Relaxed structures: In2Sn

The outermost plane of In on both faces of a (001) film of In2Sn was replaced by Mg, Ga or Cd. The film has 3 atoms in its cell. They relaxed, at the in-plane lattice that an earlier step gave it.

A (001) film of In2Sn, about 7 Å thick ({110} on the underlying tetragonal axes), relaxed in PBEsol (VASP):
3
Lattice="3.2858 -0.0027 0 -0.3983 3.2616 0 0 0 17.822" pbc="T T F"
In 0 0 6.507
Sn 1.444 1.629 8.911
In 0 0 11.315

A (001) film of In2Sn, about 7 Å thick ({110} on the underlying tetragonal axes), with Mg for the outermost In, relaxed in PBEsol (VASP):
3
Lattice="3.2858 -0.0027 0 -0.3983 3.2616 0 0 0 17.7955" pbc="T T F"
Mg 0 0 6.726
Sn 1.444 1.629 8.898
Mg 0 0 11.069

A (001) film of In2Sn, about 7 Å thick ({110} on the underlying tetragonal axes), with Ga for the outermost In, relaxed in PBEsol (VASP):
3
Lattice="3.2858 -0.0027 0 -0.3983 3.2616 0 0 0 17.7955" pbc="T T F"
Ga 0 0 6.781
Sn 1.444 1.629 8.898
Ga 0 0 11.015

A (001) film of In2Sn, about 7 Å thick ({110} on the underlying tetragonal axes), with Cd for the outermost In, relaxed in PBEsol (VASP):
3
Lattice="3.2858 -0.0027 0 -0.3983 3.2616 0 0 0 17.7955" pbc="T T F"
Cd 0 0 6.616
Sn 1.444 1.629 8.898
Cd 0 0 11.18
